Relaxed structures: SnO2

Biaxial strain was applied to SnO2 in the (001) plane. Positive strain is tensile. The atoms and the rest of the lattice relaxed, so that the only stress is the imposed one.

SnO2 (Pbcn), relaxed in BLYP (VASP):
{"group": "Pbcn", "cell": {"a": 4.836, "b": 5.899, "c": 5.371}, "sites": [["O", "8d", 0.2294, 0.1082, 0.0787], ["Sn", "4c", 0, 0.164, 0.75]]}

SnO2 (Pbcn), +0.8% biaxial strain in the (001) plane, relaxed in r2SCAN (our DFT code):
{"group": "Pbcn", "cell": {"a": 4.77, "b": 5.789, "c": 5.204}, "sites": [["O", "8d", 0.2291, 0.1078, 0.0795], ["Sn", "4c", 0, 0.1659, 0.75]]}

SnO2 (Pbcn), +0.8% biaxial strain in the (001) plane, relaxed in PBEsol (our DFT code):
{"group": "Pbcn", "cell": {"a": 4.781, "b": 5.797, "c": 5.213}, "sites": [["O", "8d", 0.2302, 0.1058, 0.0784], ["Sn", "4c", 0, 0.1671, 0.75]]}

SnO2 (Pbcn), +0.8% biaxial strain in the (001) plane, relaxed in LDA (CP2K):
{"group": "Pbcn", "cell": {"a": 4.705, "b": 5.736, "c": 5.157}, "sites": [["O", "8d", 0.2307, 0.1048, 0.0775], ["Sn", "4c", 0, 0.1695, 0.75]]}

SnO2 (Pbcn), +1.6% biaxial strain in the (001) plane, relaxed in r2SCAN (our DFT code):
{"group": "Pbcn", "cell": {"a": 4.808, "b": 5.835, "c": 5.169}, "sites": [["O", "8d", 0.2284, 0.1081, 0.0802], ["Sn", "4c", 0, 0.1666, 0.75]]}

SnO2 (Pbcn), +1.6% biaxial strain in the (001) plane, relaxed in PBEsol (our DFT code):
{"group": "Pbcn", "cell": {"a": 4.819, "b": 5.843, "c": 5.179}, "sites": [["O", "8d", 0.2294, 0.1061, 0.0791], ["Sn", "4c", 0, 0.1678, 0.75]]}

SnO2 (Pbcn), +1.6% biaxial strain in the (001) plane, relaxed in LDA (CP2K):
{"group": "Pbcn", "cell": {"a": 4.742, "b": 5.782, "c": 5.125}, "sites": [["O", "8d", 0.2299, 0.1051, 0.078], ["Sn", "4c", 0, 0.1703, 0.75]]}

SnO2 (Pbcn), +2.4% biaxial strain in the (001) plane, relaxed in r2SCAN (our DFT code):
{"group": "Pbcn", "cell": {"a": 4.846, "b": 5.881, "c": 5.136}, "sites": [["O", "8d", 0.2277, 0.1084, 0.0808], ["Sn", "4c", 0, 0.1674, 0.75]]}

SnO2 (Pbcn), +2.4% biaxial strain in the (001) plane, relaxed in PBEsol (our DFT code):
{"group": "Pbcn", "cell": {"a": 4.857, "b": 5.889, "c": 5.145}, "sites": [["O", "8d", 0.2287, 0.1065, 0.0798], ["Sn", "4c", 0, 0.1685, 0.75]]}

SnO2 (Pbcn), +2.4% biaxial strain in the (001) plane, relaxed in BLYP (VASP):
{"group": "Pbcn", "cell": {"a": 4.952, "b": 6.041, "c": 5.272}, "sites": [["O", "8d", 0.2273, 0.1089, 0.08], ["Sn", "4c", 0, 0.1661, 0.75]]}

SnO2 (Pbcn), +2.4% biaxial strain in the (001) plane, relaxed in LDA (CP2K):
{"group": "Pbcn", "cell": {"a": 4.78, "b": 5.827, "c": 5.093}, "sites": [["O", "8d", 0.2292, 0.1054, 0.0785], ["Sn", "4c", 0, 0.1712, 0.75]]}

SnO2 (Pbcn), +2.4% biaxial strain in the (001) plane, other dimensions held, relaxed in r2SCAN (our DFT code):
{"group": "Pbcn", "cell": {"a": 4.846, "b": 5.881, "c": 5.238}, "sites": [["O", "8d", 0.2265, 0.1105, 0.0804], ["Sn", "4c", 0, 0.1646, 0.75]]}

SnO2 (Pbcn), +2.4% biaxial strain in the (001) plane, other dimensions held, relaxed in PBEsol (our DFT code):
{"group": "Pbcn", "cell": {"a": 4.857, "b": 5.889, "c": 5.248}, "sites": [["O", "8d", 0.2274, 0.1087, 0.0795], ["Sn", "4c", 0, 0.1655, 0.75]]}

SnO2 (Pbcn), +2.4% biaxial strain in the (001) plane, other dimensions held, relaxed in LDA (CP2K):
{"group": "Pbcn", "cell": {"a": 4.78, "b": 5.827, "c": 5.19}, "sites": [["O", "8d", 0.2282, 0.1073, 0.0785], ["Sn", "4c", 0, 0.1684, 0.75]]}
